Relaxed structures from a DFT study of La on In's site in ZnInGaO4 (R3m)

They can include metastable forms and reference structures, such as a clean host or a free molecule. Learned potentials proposed many of the starting structures, and made any amorphous part.

A periodic cell (Ga9In8LaO36Zn9), relaxed in r2SCAN:
63
Lattice="-4.966 -8.6013 0 4.966 -8.6013 0 -1.6553 -4.7785 8.5883" pbc="T T T"
Zn -0.032 -11.449 0.015
Zn 1.662 -8.593 0.005
Zn -3.31 -5.773 0.031
Zn 3.307 -5.744 0.005
Zn -1.621 -2.848 0.031
O 1.648 -12.42 0.493
O -1.632 -6.7 0.546
O 1.651 -6.687 0.549
O 0.019 -3.84 0.546
O -0.014 -15.335 0.581
O -1.664 -12.433 0.552
O -3.338 -9.542 0.572
O 0.003 -9.545 0.551
O 3.342 -9.523 0.58
O 1.673 -14.329 2.439
O 3.314 -11.486 2.438
Ga -0.001 -15.269 2.522
O -1.667 -14.333 2.478
Ga -1.657 -12.428 2.519
Ga 1.656 -12.424 2.496
O -3.309 -11.481 2.475
O 0.004 -11.469 2.478
Ga -3.283 -9.572 2.523
Ga 0.004 -9.552 2.519
Ga 3.291 -9.566 2.521
O -1.643 -8.595 2.474
O 1.648 -8.591 2.477
Ga -1.642 -6.691 2.508
Ga 1.652 -6.687 2.511
O 0.004 -5.736 2.512
Ga 0.008 -3.833 2.507
O 0.008 -17.207 2.713
O 0.005 -15.088 4.437
O 1.654 -12.423 4.449
O -3.133 -9.659 4.448
O 3.137 -9.662 4.437
O -3.305 -15.295 4.457
O -4.966 -12.415 4.45
O -1.646 -12.423 4.466
O 0.004 -9.565 4.466
O -1.664 -6.695 4.451
La 0.003 -17.204 5.545
In 0.006 -11.471 5.546
In 0.001 -5.734 5.511
In -1.678 -14.296 5.56
In 1.677 -14.297 5.551
In -3.29 -11.508 5.563
In 3.289 -11.506 5.551
In -1.61 -8.599 5.564
In 1.61 -8.601 5.561
O -3.332 -13.39 6.613
O 0.005 -13.369 6.628
O -1.642 -10.52 6.615
O 1.65 -10.521 6.628
O -0.002 -7.621 6.614
O -1.642 -4.785 6.594
O -1.812 -16.155 6.651
O -4.972 -10.696 6.666
O -3.155 -7.548 6.666
Zn -1.65 -4.781 8.539
Zn -4.962 -16.242 8.584
Zn -3.314 -13.387 8.583
Zn -1.648 -10.519 8.571

A periodic cell (Ga9In8LaO36Zn9, charge +2), relaxed in r2SCAN:
63
Lattice="-4.966 -8.6013 0 4.966 -8.6013 0 -1.6553 -4.7785 8.5883" pbc="T T T"
Zn -3.27 -5.875 0.074
Zn -1.537 -2.818 0.141
Zn -0.156 -11.422 0.158
O 1.634 -12.444 0.383
O -0.042 -15.273 0.47
O -3.294 -9.577 0.453
O 1.694 -6.705 0.53
O -0.005 -9.504 0.567
O 3.195 -9.538 0.565
O -1.573 -6.688 0.566
O 0.11 -3.792 0.624
O -1.771 -12.491 0.683
O -0.068 -17.253 2.241
Ga 0.049 -15.372 2.374
O 1.664 -14.348 2.421
O 0.007 -11.48 2.42
Ga -3.341 -9.468 2.359
Ga 1.644 -12.448 2.47
O 3.29 -11.496 2.455
Ga -0.02 -9.542 2.511
O -1.677 -8.593 2.51
Ga -1.583 -6.667 2.522
Ga 1.702 -6.691 2.512
O 0.076 -5.711 2.459
Ga -1.653 -12.436 2.596
Ga 3.263 -9.565 2.555
O 1.627 -8.591 2.618
Ga 0.044 -3.799 2.558
O -1.519 -14.414 2.736
O -3.285 -11.29 2.815
O 0.615 -15.94 4.321
O -3.597 -8.653 4.329
O 1.605 -12.476 4.432
O -0.09 -9.614 4.446
O -1.572 -6.63 4.438
O -1.63 -18.173 4.501
O -3.326 -15.258 4.467
O -4.995 -12.451 4.465
O -1.65 -12.447 4.512
In 1.613 -8.621 5.399
In 1.751 -14.337 5.54
In -3.345 -11.558 5.519
In -0.018 -11.49 5.545
In 3.27 -11.496 5.486
In -1.62 -8.527 5.526
In -1.787 -14.327 5.588
In -0.01 -5.733 5.609
La -0.054 -17.196 6.329
O -0.031 -13.544 6.492
O -1.786 -10.46 6.522
O -3.345 -13.365 6.624
O 1.615 -10.514 6.554
O 0.032 -7.677 6.558
O -1.667 -4.747 6.605
O -1.992 -16.097 6.747
O -4.942 -10.825 6.677
O -3.014 -7.49 6.775
Zn -0.032 -13.384 8.51
Zn 1.641 -10.501 8.502
Zn 0.028 -7.647 8.482
Zn -3.299 -13.352 8.568
Zn 3.223 -13.416 8.556
Zn -1.617 -10.47 8.578

A periodic cell (Ga9In8LaO36Zn9), relaxed in r2SCAN:
63
Lattice="-4.966 -8.6013 0 4.966 -8.6013 0 -1.6553 -4.7785 8.5883" pbc="T T T"
Zn -0.081 -11.422 0.063
Zn -3.324 -5.818 0.066
Zn -1.589 -2.813 0.065
O 1.651 -12.421 0.423
O 1.657 -6.692 0.543
O -0.037 -15.317 0.59
O -1.697 -12.448 0.56
O -3.309 -9.559 0.558
O 0 -9.509 0.56
O 3.313 -9.513 0.591
O -1.631 -6.711 0.557
O 0.03 -3.835 0.557
O 1.66 -14.323 2.442
O 0.006 -11.471 2.419
O 3.304 -11.477 2.443
O -1.663 -14.336 2.521
Ga -1.665 -12.43 2.514
Ga 1.653 -12.421 2.475
O -3.31 -11.467 2.524
Ga -3.305 -9.56 2.546
Ga 0.001 -9.544 2.513
O -1.656 -8.601 2.522
O 1.653 -8.593 2.525
Ga -1.641 -6.692 2.51
Ga 1.652 -6.687 2.506
O 0.006 -5.737 2.483
Ga 0.01 -3.833 2.51
O 0.01 -17.207 2.564
Ga -0.009 -15.293 2.556
Ga 3.308 -9.547 2.556
O -4.979 -12.434 4.442
O 1.64 -12.415 4.434
O -1.655 -6.674 4.441
O -3.324 -15.282 4.45
O 0.012 -15.206 4.478
O -1.625 -12.408 4.454
O -3.244 -9.596 4.489
O 0 -9.592 4.453
O 3.244 -9.609 4.478
In -1.678 -14.303 5.513
In 1.679 -14.297 5.525
In -3.297 -11.5 5.514
In 3.29 -11.507 5.526
In -1.621 -8.598 5.515
In 1.616 -8.597 5.511
In -0.004 -5.732 5.545
In 0.005 -11.47 5.569
La 0 -17.202 5.908
O -3.314 -13.375 6.584
O 0 -13.384 6.605
O -1.658 -10.511 6.604
O 1.659 -10.509 6.606
O -0.006 -7.644 6.583
O -1.657 -4.776 6.603
O -1.895 -16.108 6.694
O -4.97 -10.784 6.7
O -3.076 -7.504 6.7
Zn -3.318 -13.382 8.545
Zn -0.003 -7.639 8.544
Zn 0.009 -13.371 8.569
Zn -1.65 -10.517 8.566
Zn 1.652 -10.525 8.571
Zn -1.65 -4.782 8.572

A periodic cell (Ga25In24LaO100Zn25), relaxed in r2SCAN:
175
Lattice="-8.2766 -4.7785 8.5883 0 9.557 8.5883 -8.2766 4.7785 -8.5883" pbc="T T T"
Ga -9.956 3.81 -6.049
Ga -6.597 3.809 -6.049
Ga -8.277 6.719 -6.049
O -8.276 4.779 -5.869
O -10.111 3.721 -4.128
O -6.445 3.722 -4.127
O -8.277 6.898 -4.129
In -13.254 1.906 -3.026
In -9.968 1.852 -3.023
In -6.588 1.853 -3.022
In -3.302 1.907 -3.027
In -11.658 4.78 -3.023
La -8.278 4.784 -3.026
In -4.898 4.78 -3.022
In -9.967 7.707 -3.023
In -6.588 7.706 -3.023
In -8.277 10.525 -3.026
O -11.607 2.857 -1.958
O -4.948 2.857 -1.96
O -8.277 8.624 -1.958
O -8.278 2.669 -1.926
O -10.107 5.836 -1.927
O -6.449 5.836 -1.925
Zn -13.248 -0.002 0.005
Zn -3.307 -0.002 0.004
Zn -8.277 2.824 0.025
Zn -11.597 2.863 0.002
Zn -4.956 2.862 0.001
Zn -1.651 2.865 0.004
Zn -9.97 5.757 0.023
Zn -6.583 5.756 0.026
Zn -8.277 8.613 0.003
Zn -6.622 11.475 0.005
O -8.278 4.78 0.497
O -13.25 1.908 0.556
O -9.95 1.896 0.563
O -6.604 1.896 0.563
O -3.304 1.908 0.556
O -11.61 4.773 0.563
O -4.943 4.772 0.563
O -9.938 7.669 0.563
O -6.617 7.669 0.563
O -8.277 10.522 0.556
Ga -11.581 -0.958 2.528
Ga -8.276 -0.959 2.524
Ga -4.972 -0.958 2.528
O -13.225 0.008 2.495
O -9.926 -0.003 2.506
O -6.626 -0.003 2.506
O -3.328 0.008 2.495
Ga -13.237 1.915 2.524
Ga -9.934 1.909 2.526
Ga -6.619 1.908 2.526
Ga -3.316 1.915 2.525
O -14.882 2.879 2.495
O -11.583 2.869 2.51
O -8.276 2.872 2.477
O -4.97 2.87 2.51
O -1.671 2.879 2.495
Ga -14.896 4.785 2.528
Ga -11.591 4.778 2.526
Ga -8.276 4.779 2.498
Ga -4.962 4.779 2.526
Ga -1.656 4.786 2.528
O -13.242 5.74 2.507
O -9.928 5.732 2.478
O -6.624 5.732 2.478
O -3.31 5.74 2.507
Ga -13.245 7.647 2.524
Ga -9.933 7.649 2.526
Ga -6.619 7.649 2.526
Ga -3.307 7.648 2.525
O -11.592 8.599 2.507
O -8.276 8.597 2.51
O -4.96 8.598 2.507
Ga -11.592 10.509 2.528
Ga -8.276 10.507 2.524
Ga -4.961 10.509 2.528
O -6.619 11.45 2.495
O -9.934 11.45 2.496
O -11.554 -0.962 4.48
O -8.278 -0.961 4.476
O -5.002 -0.963 4.481
O -13.235 1.918 4.473
O -9.923 1.914 4.47
O -6.633 1.914 4.471
O -3.32 1.917 4.473
O -14.888 4.814 4.481
O -11.582 4.787 4.47
O -8.277 4.779 4.455
O -4.973 4.787 4.471
O -1.667 4.815 4.481
O -13.249 7.649 4.476
O -9.937 7.637 4.47
O -6.619 7.636 4.47
O -3.307 7.649 4.477
O -11.613 10.487 4.481
O -8.278 10.503 4.473
O -4.943 10.487 4.48
In -11.577 2.874 5.543
In -8.278 2.873 5.545
In -4.978 2.874 5.543
In -9.928 5.732 5.544
In -6.627 5.732 5.545
In -8.278 8.589 5.543
In -8.277 -2.867 5.552
In -9.915 -0.002 5.553
In -6.641 -0.002 5.553
In -13.237 5.753 5.553
In -3.318 5.753 5.553
In -14.899 8.603 5.551
In -11.6 8.588 5.553
In -4.956 8.588 5.553
In -1.656 8.602 5.552
O -9.921 -1.916 6.624
O -6.634 -1.916 6.625
O -11.542 0.969 6.615
O -8.278 0.964 6.612
O -5.014 0.969 6.615
O -9.926 3.828 6.608
O -6.629 3.827 6.608
O -13.21 3.857 6.615
O -3.346 3.858 6.615
O -14.897 6.704 6.625
O -11.582 6.687 6.612
O -8.278 6.683 6.608
O -4.974 6.687 6.612
O -1.657 6.704 6.625
O -13.254 9.55 6.625
O -9.945 9.512 6.615
O -6.611 9.512 6.615
O -3.301 9.551 6.624
Zn -6.626 -1.913 8.593
Zn -11.575 0.96 8.583
Zn -8.277 0.961 8.58
Zn -4.978 0.96 8.583
Zn -13.234 3.832 8.583
Zn -9.929 3.825 8.577
Zn -6.625 3.825 8.577
Zn -3.32 3.832 8.583
Zn -11.583 6.688 8.579
Zn -8.277 6.687 8.577
Zn -4.971 6.688 8.58
Zn -1.656 6.696 8.593
Zn -9.935 9.546 8.582
Zn -6.618 9.546 8.583
O -9.923 0.001 9.145
O -6.63 0.002 9.145
O -11.582 2.871 9.143
O -8.277 2.87 9.146
O -4.972 2.871 9.143
O -13.238 5.742 9.145
O -9.93 5.734 9.146
O -6.624 5.734 9.146
O -3.316 5.742 9.145
O -11.591 8.595 9.145
O -8.277 8.595 9.142
O -4.963 8.594 9.145
O -8.277 -2.894 9.177
O -14.923 8.616 9.177
O -1.632 8.616 9.177
O -8.276 0.959 11.101
Ga -8.276 2.868 11.116
O -9.929 3.824 11.098
O -6.622 3.824 11.099
Ga -9.931 5.734 11.116
Ga -6.621 5.734 11.116
O -11.584 6.689 11.1
O -8.276 6.688 11.098
O -4.968 6.689 11.101
O -8.277 2.872 13.069
O -9.93 5.733 13.069
O -6.625 5.733 13.069
O -8.278 4.78 15.202
Zn -8.277 4.779 17.158

A periodic cell (Ga9In8LaO36Zn9), relaxed in HSE06:
63
Lattice="-4.966 -8.6013 0 4.966 -8.6013 0 -1.6553 -4.7785 8.5883" pbc="T T T"
Zn -0.031 -11.45 0.013
Zn 1.657 -8.593 0.002
Zn -3.31 -5.773 0.03
Zn 3.304 -5.74 0.002
Zn -1.621 -2.849 0.03
O 1.649 -12.421 0.495
O -0.015 -15.333 0.584
O -1.663 -12.43 0.557
O -3.334 -9.544 0.576
O 0 -9.548 0.556
O 3.339 -9.524 0.584
O -1.633 -6.698 0.551
O 1.652 -6.688 0.553
O 0.018 -3.838 0.552
O 1.673 -14.328 2.448
O 3.314 -11.486 2.448
Ga -0.003 -15.267 2.522
O -1.669 -14.331 2.483
Ga -1.657 -12.428 2.521
Ga 1.658 -12.425 2.497
O -3.308 -11.481 2.482
O 0.006 -11.471 2.489
Ga -3.284 -9.572 2.524
Ga 0.003 -9.553 2.521
Ga 3.289 -9.566 2.522
O -1.642 -8.596 2.481
O 1.645 -8.591 2.482
Ga -1.642 -6.691 2.51
Ga 1.652 -6.688 2.512
O 0.004 -5.736 2.517
Ga 0.008 -3.833 2.511
O 0.006 -17.206 2.714
O 0.005 -15.086 4.436
O -3.131 -9.66 4.447
O 3.135 -9.663 4.436
O -3.307 -15.294 4.458
O -4.965 -12.418 4.454
O -1.645 -12.423 4.469
O 1.654 -12.423 4.453
O 0.004 -9.566 4.469
O -1.66 -6.694 4.454
La 0.004 -17.204 5.528
In 0.005 -11.471 5.547
In 3.289 -11.506 5.55
In 0.003 -5.735 5.512
In -1.677 -14.296 5.558
In 1.677 -14.297 5.55
In -3.287 -11.507 5.562
In -1.609 -8.601 5.562
In 1.61 -8.602 5.559
O -1.806 -16.159 6.639
O -3.33 -13.389 6.602
O 0.005 -13.369 6.618
O -1.641 -10.52 6.609
O 1.649 -10.521 6.619
O -0.001 -7.623 6.603
O -1.642 -4.785 6.586
O -4.971 -10.69 6.655
O -3.158 -7.552 6.655
Zn -1.65 -4.782 8.54
Zn -3.314 -13.382 8.581
Zn -1.647 -10.518 8.571
Zn 0 -7.642 8.581

A periodic cell (Ga9In8LaO36Zn9, charge +2), relaxed in HSE06:
63
Lattice="-4.966 -8.6013 0 4.966 -8.6013 0 -1.6553 -4.7785 8.5883" pbc="T T T"
Zn -3.274 -5.863 0.071
Zn -1.549 -2.821 0.144
Zn -0.145 -11.432 0.152
O 1.633 -12.441 0.373
O -0.04 -15.284 0.467
O -3.306 -9.57 0.459
O 1.683 -6.702 0.536
O -0.01 -9.519 0.574
O 3.21 -9.536 0.568
O -1.579 -6.687 0.574
O 0.102 -3.801 0.627
O -1.758 -12.484 0.678
O -0.069 -17.251 2.268
Ga 0.042 -15.37 2.364
O 1.658 -14.344 2.414
O 0.01 -11.485 2.442
Ga -3.344 -9.471 2.354
Ga 1.645 -12.451 2.484
O 3.286 -11.499 2.453
Ga -0.02 -9.54 2.517
O -1.678 -8.597 2.504
Ga -1.592 -6.671 2.531
Ga 1.7 -6.691 2.518
O 0.071 -5.715 2.481
Ga -1.657 -12.436 2.591
Ga 3.262 -9.564 2.559
O 1.627 -8.59 2.594
Ga 0.046 -3.799 2.558
O -1.526 -14.412 2.704
O -3.284 -11.295 2.775
O 0.646 -15.94 4.326
O -3.587 -8.614 4.334
O 1.611 -12.478 4.445
O -1.573 -6.631 4.445
O -1.652 -18.18 4.504
O -3.309 -15.263 4.474
O -1.663 -12.452 4.513
O -4.978 -12.436 4.466
O -0.083 -9.6 4.452
In 1.612 -8.62 5.417
In 1.757 -14.333 5.549
In -3.342 -11.576 5.55
In -0.019 -11.489 5.516
In 3.272 -11.495 5.485
In -1.611 -8.52 5.536
In -1.797 -14.318 5.61
In -0.005 -5.731 5.577
La -0.046 -17.205 6.306
O -0.032 -13.54 6.483
O -1.788 -10.456 6.502
O 1.604 -10.523 6.545
O -3.355 -13.376 6.633
O 0.035 -7.663 6.556
O -1.654 -4.747 6.586
O -1.976 -16.103 6.73
O -4.944 -10.82 6.665
O -3.014 -7.488 6.773
Zn -0.029 -13.39 8.525
Zn 3.227 -13.414 8.545
Zn 1.631 -10.508 8.503
Zn 0.023 -7.645 8.494
Zn -3.306 -13.357 8.587
Zn -1.622 -10.477 8.581

A periodic cell (Ga9In8LaO36Zn9, charge +2), relaxed in DD-RSH-CAM:
63
Lattice="-4.966 -8.6013 0 4.966 -8.6013 0 -1.6553 -4.7785 8.5883" pbc="T T T"
Zn -1.65 -8.583 0.013
Zn 0.03 -5.702 0.01
Zn -3.276 -5.851 0.079
Zn -1.553 -2.822 0.149
Zn -0.135 -11.435 0.16
O 1.634 -12.437 0.378
O -0.037 -15.288 0.475
O -3.309 -9.568 0.471
O 1.681 -6.7 0.55
O -0.007 -9.523 0.583
O 3.218 -9.536 0.575
O -1.585 -6.689 0.582
O 0.098 -3.803 0.634
O -1.752 -12.48 0.681
O -0.07 -17.25 2.279
Ga 0.043 -15.37 2.36
O 1.657 -14.34 2.404
O 3.286 -11.501 2.448
Ga -3.346 -9.47 2.355
Ga 1.647 -12.451 2.49
O 0.01 -11.487 2.452
Ga -0.019 -9.538 2.519
O -1.677 -8.597 2.493
Ga -1.598 -6.674 2.532
Ga 1.698 -6.691 2.523
O 0.066 -5.716 2.488
Ga -1.66 -12.437 2.589
Ga 3.259 -9.564 2.553
O 1.626 -8.588 2.583
Ga 0.045 -3.799 2.56
O -1.527 -14.412 2.688
O -3.287 -11.297 2.755
O 0.673 -15.933 4.311
O -3.568 -8.592 4.32
O 1.614 -12.48 4.445
O -0.08 -9.593 4.45
O -1.574 -6.634 4.445
O -1.673 -18.192 4.496
O -3.306 -15.264 4.474
O -1.671 -12.455 4.51
O -4.973 -12.433 4.466
In 1.61 -8.62 5.423
In -0.021 -11.488 5.501
In 3.271 -11.498 5.486
In -1.607 -8.517 5.542
In -1.806 -14.312 5.625
In 1.761 -14.332 5.554
In -3.342 -11.588 5.569
In -0.005 -5.732 5.563
La -0.044 -17.206 6.279
O -0.033 -13.541 6.472
O -1.792 -10.455 6.486
O 1.598 -10.529 6.538
O -3.363 -13.382 6.636
O 0.035 -7.658 6.551
O -1.652 -4.75 6.576
O -1.965 -16.107 6.718
O -4.946 -10.812 6.659
O -3.02 -7.49 6.766
Zn -0.026 -13.391 8.537
Zn 1.629 -10.512 8.51
Zn 0.021 -7.646 8.503
Zn 3.233 -13.411 8.551

A periodic cell (Ga9In8LaO36Zn9), relaxed in DD-RSH-CAM:
63
Lattice="-4.966 -8.6013 0 4.966 -8.6013 0 -1.6553 -4.7785 8.5883" pbc="T T T"
Zn -0.032 -11.45 0.018
Zn 1.656 -8.592 0.007
Zn -3.309 -5.775 0.036
Zn 3.303 -5.74 0.007
Zn -1.619 -2.848 0.036
O 1.65 -12.421 0.506
O -0.015 -15.333 0.596
O -1.663 -12.429 0.568
O -3.333 -9.544 0.587
O 0 -9.548 0.568
O 3.34 -9.524 0.595
O -1.632 -6.698 0.564
O 1.652 -6.688 0.565
O 0.018 -3.839 0.564
O 1.674 -14.327 2.448
O 3.313 -11.487 2.448
Ga -0.003 -15.263 2.526
O -1.67 -14.33 2.482
Ga -1.657 -12.428 2.526
Ga 1.658 -12.425 2.502
O -3.308 -11.482 2.481
O 0.006 -11.471 2.487
Ga -3.281 -9.574 2.528
Ga 0.003 -9.554 2.526
Ga 3.286 -9.567 2.526
O -1.642 -8.596 2.481
O 1.644 -8.591 2.481
Ga -1.642 -6.691 2.515
Ga 1.652 -6.688 2.517
O 0.004 -5.736 2.516
Ga 0.008 -3.833 2.516
O 0.006 -17.206 2.704
O 0.005 -15.08 4.435
O -3.127 -9.663 4.446
O 3.131 -9.666 4.436
O -3.31 -15.292 4.458
O -4.965 -12.422 4.454
O -1.645 -12.423 4.47
O 1.653 -12.423 4.453
O 0.004 -9.566 4.47
O -1.657 -6.692 4.454
La 0.003 -17.203 5.508
In -1.679 -14.293 5.549
In 1.679 -14.295 5.541
In 0.004 -11.47 5.539
In 3.287 -11.509 5.541
In 1.607 -8.601 5.55
In 0.003 -5.736 5.507
In -3.285 -11.511 5.553
In -1.606 -8.601 5.553
O -1.81 -16.157 6.631
O -3.328 -13.387 6.592
O 0.005 -13.367 6.609
O -4.97 -10.694 6.646
O -1.64 -10.52 6.601
O 1.647 -10.522 6.609
O -0.001 -7.625 6.592
O -3.155 -7.55 6.647
O -1.643 -4.784 6.574
Zn -1.649 -4.782 8.541
Zn -3.313 -13.381 8.585
Zn -1.646 -10.518 8.575
Zn 0 -7.643 8.585

A periodic cell (Ga9In8LaO36Zn9, charge +1, net moment 1 μB), relaxed in DD-RSH-CAM:
63
Lattice="-4.966 -8.6013 0 4.966 -8.6013 0 -1.6553 -4.7785 8.5883" pbc="T T T"
Zn -3.301 -5.78 0.028
Zn -1.611 -2.853 0.027
Zn -0.001 -11.468 0.222
O 1.675 -12.436 0.525
O -0.017 -15.322 0.59
O -1.67 -12.434 0.562
O -3.336 -9.543 0.563
O 0 -9.54 0.561
O 3.329 -9.528 0.589
O -1.632 -6.701 0.565
O 1.662 -6.695 0.558
O 0.02 -3.839 0.565
O 0.016 -11.478 2.448
Ga -0.002 -15.256 2.508
O -1.672 -14.321 2.507
O 1.677 -14.337 2.475
Ga -1.669 -12.42 2.514
Ga 1.681 -12.439 2.527
O -3.311 -11.473 2.476
O 3.323 -11.486 2.474
Ga -3.285 -9.572 2.493
Ga 3.28 -9.573 2.508
Ga -0.011 -9.548 2.513
O -1.652 -8.599 2.476
O 1.635 -8.595 2.506
Ga -1.637 -6.695 2.518
Ga 1.66 -6.692 2.502
O 0.02 -5.746 2.527
Ga 0.013 -3.836 2.518
O 0.002 -17.204 2.707
O -0.005 -15.092 4.44
O -1.645 -12.362 4.448
O 3.135 -9.653 4.44
O -3.153 -9.648 4.44
O -0.049 -9.598 4.448
O -3.262 -15.32 4.481
O -4.947 -12.429 4.464
O 1.65 -12.421 4.466
O -1.642 -6.706 4.464
La 0.046 -17.232 5.423
In -1.659 -14.223 5.437
In 1.556 -8.656 5.437
In 1.69 -14.299 5.545
In 3.297 -11.516 5.545
In 0.015 -5.743 5.505
In -3.297 -11.502 5.575
In 0.007 -11.472 5.566
In -1.619 -8.597 5.576
O -3.287 -13.417 6.574
O -0.009 -13.379 6.587
O -4.977 -10.673 6.638
O -1.649 -10.516 6.601
O 1.651 -10.505 6.588
O -3.178 -7.556 6.637
O 0.046 -7.647 6.575
O -1.633 -4.791 6.573
O -1.831 -16.144 6.725
Zn -1.657 -4.778 8.542
Zn -3.312 -13.379 8.577
Zn -0.002 -13.372 8.574
Zn -1.646 -10.519 8.581
Zn 1.647 -10.517 8.574
Zn -0.003 -7.646 8.577

A periodic cell (Ga9In8LaO36Zn9, charge +1, net moment 1 μB), relaxed in HSE06:
63
Lattice="-4.966 -8.6013 0 4.966 -8.6013 0 -1.6553 -4.7785 8.5883" pbc="T T T"
Zn -3.31 -5.78 0.015
Zn -1.616 -2.846 0.015
Zn -0.043 -11.445 0.14
O -1.673 -12.446 0.523
O 1.661 -12.428 0.497
O 0.008 -9.533 0.519
O -0.007 -15.337 0.588
O -3.333 -9.545 0.566
O 3.347 -9.529 0.587
O -1.631 -6.695 0.555
O 1.657 -6.692 0.55
O 0.015 -3.843 0.556
O -0.008 -11.463 2.339
Ga -0.001 -15.272 2.525
O -1.668 -14.328 2.47
O 1.675 -14.338 2.462
Ga -1.677 -12.443 2.541
Ga 1.684 -12.441 2.491
O -3.296 -11.486 2.459
O 3.321 -11.483 2.462
Ga -3.284 -9.573 2.513
Ga 3.293 -9.566 2.524
Ga 0.005 -9.531 2.543
O -1.631 -8.607 2.457
O 1.64 -8.596 2.466
Ga -1.634 -6.693 2.509
Ga 1.663 -6.695 2.516
O 0.024 -5.748 2.529
Ga 0.013 -3.84 2.509
O 0.009 -17.208 2.718
O -0.02 -15.093 4.45
O -4.953 -12.42 4.447
O 1.626 -12.407 4.431
O -3.141 -9.654 4.44
O 3.128 -9.638 4.45
O -1.652 -6.705 4.447
O -3.261 -15.322 4.49
O -1.623 -12.406 4.461
O 0.002 -9.594 4.462
La 0.004 -17.207 5.528
In 1.681 -14.298 5.527
In 3.291 -11.508 5.527
In 0.007 -5.738 5.498
In -1.668 -14.276 5.571
In -3.289 -11.505 5.558
In 0.008 -11.473 5.582
In -1.612 -8.602 5.559
In 1.598 -8.621 5.573
O -3.325 -13.389 6.591
O 0.013 -13.374 6.616
O -4.974 -10.691 6.642
O -1.646 -10.518 6.605
O 1.657 -10.527 6.617
O 0.002 -7.628 6.592
O -3.16 -7.549 6.641
O -1.644 -4.784 6.565
O -1.819 -16.15 6.772
Zn -1.652 -4.781 8.526
Zn -3.338 -13.364 8.564
Zn 0.036 -13.365 8.582
Zn 1.659 -10.55 8.584
Zn -1.644 -10.52 8.568
Zn -0.026 -7.632 8.567
